MgScAu4Zn2 (R-3m)

MgScAu4Zn2 was built from MgScAu4Zn2 (R-3m) by rearranging the Sc and Zn atoms into a pattern of space group R-3m.

How was it computed?
Structure relaxed by r2SCAN in the program VASP. Relaxed separately: PBEsol (VASP) and the machine-learned potential MACE-MPA-0.

Computing times, on virtual CPUs of a shared AMD EPYC server
Method | k-points | One run
r2SCAN (VASP) | 8×8×8 | 7.1 min on 16 CPUs
PBEsol (VASP) | 8×8×8 | 2.5 min on 12 CPUs
v2-sregTM (VASP) | 8×8×8 | 5.9 min on 16 CPUs
MACE-MPA-0 | n/a | under 1 s on 1 CPU
One run is the wall time to compute the 16-atom cell from scratch, at fixed geometry with those k-points, plus any analysis of its bands, orbitals and charges, which differs between methods.

The density of states is a broadened average over interpolated bands, and can be 20% or more from the value at the Fermi level itself.

Where are the atoms?
data_MgScAu4Zn2
_symmetry_space_group_name_H-M 'R-3m'
_symmetry_Int_Tables_number 166
_cell_length_a 4.549
_cell_length_b 4.549
_cell_length_c 45.747
_cell_angle_alpha 90
_cell_angle_beta 90
_cell_angle_gamma 120
loop_
_atom_site_label
_atom_site_fract_x
_atom_site_fract_y
_atom_site_fract_z
Mg1 0 0 0
Mg2 0 0 0.5
Zn1 0 0 0.2515
Sc1 0 0 0.3773
Zn2 0 0 0.1294
Au1 0 0 0.3149
Au2 0 0 0.1917
Au3 0 0 0.0695
Au4 0 0 0.4396

What does the calculation predict?
Property | r2SCAN | PBEsol | MACE-MPA-0
Formation energy (eV/atom) | −0.516 | −0.500 | −0.490
Volume per atom (Å³) | 17.08 | 16.70 | 17.52
Bulk modulus (GPa) | n/a | n/a | 93
Density of states within 0.4 eV of E_F (states/eV per atom) | 0.35 | 0.37 | n/a

It has no band gap in r2SCAN.

What is known of its stability?
At 0 K, MACE-MPA-0 finds no imaginary vibration in a supercell of 64 atoms. In r2SCAN another ordering, of space group R-3m, lies 16 meV/atom lower.